Relaxed structures: AlNbO4

In AlNbO4, one Nb atom in 6 was replaced by Ru or Re. All runs used one cell of 36 atoms, in which the atoms and the lattice relaxed.

Ru substituting for Nb in AlNbO4 (C2/m), 1 in 6, spin-polarized, relaxed in HSE06:
36
Lattice="1.9596 -3.7632 -6.1143 -4.084 1.882 -6.1266 6.0432 5.6449 0.0119" pbc="T T T"
O 1.621 1.879 -10.402
Al -0.302 -1.88 -10.261
O 0.036 -0.007 -10.03
O 3.918 3.764 -9.935
O 1.979 -0.008 -8.336
O -0.218 1.886 -8.305
O 2 3.769 -8.319
O -0.202 -1.887 -8.247
Al 0.136 0.016 -8.082
Al 0.156 3.771 -8.08
O -1.813 0.015 -7.951
O 4.234 1.868 -7.942
Ru 3.82 3.764 -7.851
Nb 3.738 0.001 -7.72
Nb -2.321 1.879 -7.732
O 0.309 0.029 -6.267
O 0.285 3.767 -6.264
O 6.363 1.851 -6.225
O 3.676 3.76 -6.066
O -2.469 1.896 -5.956
O 3.606 -0.011 -5.947
Nb 0.172 0.006 -4.497
Nb 6.213 1.876 -4.453
Nb 0.178 3.764 -4.493
O -0.348 1.885 -4.294
O 5.704 3.764 -4.312
Al 3.777 3.77 -4.182
Al 3.764 -0.008 -4.125
O 1.931 0.014 -3.895
O 4.146 1.887 -3.923
O 1.954 3.75 -3.944
O 4.122 5.647 -3.928
O 0.003 0.002 -2.214
O 3.865 3.764 -2.187
Al 4.214 5.623 -1.945
O 2.291 1.88 -1.811

Ru substituting for Nb in AlNbO4 (C2/m), 1 in 6, spin-polarized, relaxed in PBEsol:
36
Lattice="1.9718 -3.7697 -6.1276 -4.0937 1.8854 -6.135 6.0652 5.6548 0.0068" pbc="T T T"
O 1.631 1.881 -10.417
Al -0.294 -1.884 -10.28
O 0.036 -0.007 -10.052
O 3.941 3.769 -9.957
O 1.99 -0.006 -8.355
O -0.185 -1.889 -8.261
O -0.205 1.888 -8.318
O 2.012 3.775 -8.342
Al 0.144 0.017 -8.098
Al 0.163 3.778 -8.097
O -1.81 0.014 -7.973
O 4.259 1.874 -7.967
Ru 3.848 3.771 -7.878
Nb -2.319 1.883 -7.753
Nb 3.761 0 -7.748
O 0.312 0.029 -6.281
O 0.291 3.774 -6.279
O 6.39 1.855 -6.246
O 3.694 3.77 -6.067
O 3.625 -0.011 -5.96
O -2.474 1.898 -5.964
Nb 0.173 0.005 -4.497
Nb 6.235 1.88 -4.459
Nb 0.179 3.77 -4.494
O -0.348 1.888 -4.294
O 5.729 3.772 -4.316
Al 3.792 3.778 -4.201
Al 3.781 -0.008 -4.137
O 1.943 0.016 -3.902
O 4.158 1.889 -3.935
O 1.964 3.756 -3.944
O 4.132 5.658 -3.939
O 0.003 0.002 -2.222
O 3.887 3.771 -2.194
Al 4.233 5.632 -1.953
O 2.305 1.883 -1.824

Ru substituting for Nb in AlNbO4 (C2/m), 1 in 6, spin-polarized, relaxed in r2SCAN:
36
Lattice="1.9707 -3.769 -6.1385 -4.088 1.8851 -6.1448 6.0584 5.6538 0.0056" pbc="T T T"
O 1.631 1.881 -10.439
Al -0.292 -1.884 -10.294
O 0.037 -0.007 -10.065
O 3.942 3.769 -9.977
O 1.987 -0.007 -8.368
O 2.005 3.776 -8.355
O -0.181 -1.889 -8.279
O -0.201 1.889 -8.336
Al 0.146 0.017 -8.116
Al 0.164 3.777 -8.115
O -1.802 0.016 -7.981
O 4.259 1.871 -7.977
Ru 3.837 3.771 -7.879
Nb -2.321 1.883 -7.754
Nb 3.753 0 -7.749
O 0.316 0.03 -6.3
O 6.385 1.853 -6.266
O 0.293 3.773 -6.298
O 3.686 3.769 -6.074
O 3.62 -0.012 -5.962
O -2.47 1.898 -5.965
Nb 0.18 0.006 -4.518
Nb 6.234 1.879 -4.48
Nb 0.185 3.769 -4.515
O -0.348 1.888 -4.305
O 5.72 3.771 -4.33
Al 3.789 3.777 -4.202
Al 3.778 -0.008 -4.14
O 1.967 3.755 -3.956
O 1.945 0.015 -3.911
O 4.152 1.889 -3.94
O 4.128 5.657 -3.944
O 0 0.002 -2.223
O 3.885 3.77 -2.2
Al 4.228 5.63 -1.96
O 2.303 1.883 -1.824

Re substituting for Nb in AlNbO4 (C2/m), 1 in 6, spin-polarized, relaxed in HSE06:
36
Lattice="1.9436 -3.7787 -6.1317 -4.078 1.8898 -6.1527 6.0213 5.6681 0.0206" pbc="T T T"
O 1.608 1.88 -10.461
Al -0.326 -1.884 -10.317
O 0.018 -0.005 -10.059
O 3.883 3.776 -9.973
O 1.949 -0.022 -8.365
O 2.002 3.779 -8.372
O -0.282 -1.891 -8.291
O -0.217 1.903 -8.343
Al 0.118 0.05 -8.112
Al 0.16 3.78 -8.12
O -1.82 0.05 -7.945
O 4.208 1.841 -7.921
Nb -2.329 1.902 -7.764
Re 3.796 3.78 -7.803
Nb 3.705 -0.015 -7.735
O 0.297 0.024 -6.29
O 6.331 1.872 -6.25
O 0.309 3.773 -6.294
O 3.571 -0.039 -5.96
O -2.479 1.928 -5.986
O 3.678 3.781 -6.028
Nb 0.162 0.007 -4.516
Nb 6.188 1.884 -4.476
Nb 0.172 3.777 -4.521
O -0.362 1.894 -4.323
O 5.689 3.784 -4.317
Al 3.763 3.78 -4.17
Al 3.749 -0.006 -4.141
O 1.917 0.023 -3.903
O 4.133 1.889 -3.933
O 1.939 3.76 -3.945
O 4.095 5.674 -3.924
O -0.011 0.023 -2.229
O 3.862 3.767 -2.194
Al 4.189 5.618 -1.953
O 2.299 1.888 -1.817

Re substituting for Nb in AlNbO4 (C2/m), 1 in 6, spin-polarized, relaxed in PBEsol:
36
Lattice="1.9558 -3.784 -6.1453 -4.0855 1.8923 -6.1604 6.0411 5.676 0.0149" pbc="T T T"
O 1.619 1.88 -10.474
Al -0.32 -1.886 -10.339
O 0.017 -0.007 -10.081
O 3.903 3.783 -9.978
O 1.962 -0.022 -8.391
O -0.202 1.903 -8.356
O 2.023 3.785 -8.388
O -0.265 -1.893 -8.3
Al 0.129 0.048 -8.129
Al 0.167 3.784 -8.134
O -1.815 0.041 -7.967
O 4.231 1.853 -7.951
Nb 3.729 -0.014 -7.762
Nb -2.325 1.904 -7.785
Re 3.824 3.785 -7.829
O 0.305 0.024 -6.306
O 6.359 1.875 -6.273
O 0.322 3.778 -6.309
O 3.587 -0.035 -5.972
O -2.493 1.928 -5.993
O 3.7 3.784 -6.043
Nb 0.163 0.008 -4.518
Nb 6.206 1.887 -4.485
Nb 0.173 3.781 -4.521
O -0.366 1.896 -4.327
O 5.706 3.792 -4.325
Al 3.764 -0.009 -4.152
Al 3.78 3.788 -4.178
O 1.929 0.023 -3.908
O 4.146 1.892 -3.943
O 1.952 3.763 -3.949
O 4.1 5.684 -3.938
O -0.01 0.022 -2.242
O 3.885 3.774 -2.199
Al 4.208 5.628 -1.962
O 2.314 1.891 -1.827

Re substituting for Nb in AlNbO4 (C2/m), 1 in 6, spin-polarized, relaxed in r2SCAN:
36
Lattice="1.9537 -3.7838 -6.1555 -4.0809 1.8922 -6.1707 6.0345 5.6757 0.0149" pbc="T T T"
O 1.618 1.881 -10.495
Al -0.319 -1.886 -10.351
O 0.017 -0.006 -10.093
O 3.904 3.782 -10.007
O 1.955 -0.025 -8.4
O -0.199 1.905 -8.373
O 2.015 3.785 -8.402
O -0.269 -1.894 -8.318
Al 0.168 3.785 -8.152
Al 0.126 0.051 -8.145
O -1.81 0.048 -7.974
O 4.229 1.845 -7.959
Nb 3.718 -0.016 -7.762
Nb -2.329 1.905 -7.785
Re 3.812 3.785 -7.83
O 0.307 0.025 -6.323
O 6.352 1.873 -6.29
O 0.32 3.778 -6.328
O 3.584 -0.038 -5.973
O -2.485 1.93 -5.995
O 3.693 3.785 -6.045
Nb 0.169 0.008 -4.536
Nb 6.207 1.887 -4.503
Nb 0.178 3.781 -4.541
O -0.365 1.896 -4.336
O 5.7 3.791 -4.336
Al 3.761 -0.008 -4.155
Al 3.776 3.786 -4.184
O 1.953 3.763 -3.96
O 1.93 0.024 -3.917
O 4.14 1.892 -3.949
O 4.097 5.682 -3.941
O -0.015 0.024 -2.24
O 3.882 3.773 -2.207
Al 4.2 5.625 -1.968
O 2.312 1.891 -1.828
